Relaxed structures: GeO2

Films of GeO2 with (001) faces were cut to different thicknesses. Each has the bulk's composition, and bare surfaces. The in-plane lattice was held at the bulk's, and all atoms relaxed.

The (001) surface of GeO2 (I41/amd), 4.6 Å film, relaxed in PBEsol (Quantum ESPRESSO):
6
Lattice="3.727 0 0 0 3.727 0 0 0 16.0739" pbc="T T F"
O 0 0 6.399
Ge 1.863 0 6.916
O 1.863 1.863 7.263
O 1.863 0 8.811
Ge 1.863 1.863 9.158
O 0 1.863 9.675

The (001) surface of GeO2 (I41/amd), 6.8 Å film, relaxed in PBEsol (Quantum ESPRESSO):
9
Lattice="3.727 0 0 0 3.727 0 0 0 18.3505" pbc="T T F"
O 0 0 6.405
Ge 1.863 0 6.918
O 1.863 1.863 7.272
O 1.863 0 8.787
Ge 1.863 1.863 9.175
O 0 1.863 9.563
O 1.863 1.863 11.078
Ge 0 1.863 11.433
O 0 0 11.945

The (001) surface of GeO2 (I41/amd), 9.1 Å film, relaxed in PBEsol (Quantum ESPRESSO):
12
Lattice="3.727 0 0 0 3.727 0 0 0 20.6271" pbc="T T F"
O 0 0 6.407
Ge 1.863 0 6.919
O 1.863 1.863 7.273
O 1.863 0 8.787
Ge 1.863 1.863 9.177
O 0 1.863 9.572
O 1.863 1.863 11.055
Ge 0 1.863 11.451
O 0 0 11.84
O 0 1.863 13.354
Ge 0 0 13.708
O 1.863 0 14.221

The (001) surface of GeO2 (I41/amd), 11.4 Å film, relaxed in PBEsol (Quantum ESPRESSO):
15
Lattice="3.727 0 0 0 3.727 0 0 0 22.9037" pbc="T T F"
O 0 0 6.407
Ge 1.863 0 6.92
O 1.863 1.863 7.274
O 1.863 0 8.788
Ge 1.863 1.863 9.177
O 0 1.863 9.573
O 1.863 1.863 11.054
Ge 0 1.863 11.452
O 0 0 11.849
O 0 1.863 13.331
Ge 0 0 13.726
O 1.863 0 14.115
O 0 0 15.629
Ge 1.863 0 15.983
O 1.863 1.863 16.497
